Crystal record: BaSnZr2O6 (I-42m)

BaSnZr2O6 was modelled from BaSrZr2O6 (I-42m; itself made from BaZrO3 by substitution) by replacing Sr by Sn.

Quantum ESPRESSO relaxed the cell in PBE, with GBRV 1.5 ultrasoft PBE pseudopotentials, cutoffs of 60 Ry for the orbitals and 480 Ry for the density, and Gaussian smearing of 0.02 eV. That geometry also served for the hybrid HSE06@PBE (GPAW). A copy was also relaxed with the machine-learned potential MACE-MPA-0.

Computing times, on virtual CPUs of a shared server
Method | k-points | One run
PBE (Quantum ESPRESSO) | 6×6×6 | 2.4 min on 8 CPUs
HSE06@PBE (GPAW) | 3×3×3 | not given
MACE-MPA-0 | n/a | under 1 s on 1 CPU
One run is the wall time to compute the 10-atom cell from scratch, at fixed geometry with those k-points, plus any analysis of its bands, orbitals and charges, which differs between methods.

A machine-learned potential finds that this structure, once disturbed, distorts and gains at least 43 meV per atom. The HSE06@PBE k-mesh misses a band edge, which was reached by a step of 0.65 eV along the PBE bands.

Method | Band gap (eV) | Formation energy (eV/atom) | Volume per atom (Å³)
PBE | 2.74 | −2.823 | 14.63
HSE06@PBE | 3.92 | n/a | n/a
MACE-MPA-0 | n/a | −2.928 | 14.81

In PBE the gap is nearly direct; the valence edge is mainly O p and Sn s; the conduction edge is mainly Sn p.

At 0 K, MACE-MPA-0 finds it unstable, with imaginary vibration at the zone centre (down to 103i cm⁻¹).

The crystal is tetragonal (I-42m). Its primitive cell in POSCAR format:
BaSnZr2O6
1.0
-2.9419 2.9419 4.2263
2.9419 -2.9419 4.2263
2.9419 2.9419 -4.2263
O Sn Zr Ba
6 1 2 1
Direct
0.5 0 0.5
0 0.5 0.5
0.9418 0.9418 0.408
0.5338 0.5338 0.592
0.4662 0.0582 0
0.0582 0.4662 0
0.5 0.5 0
0.75 0.25 0.5
0.25 0.75 0.5
0 0 0

Sn has 8 O at 2.63 to 2.94 Å.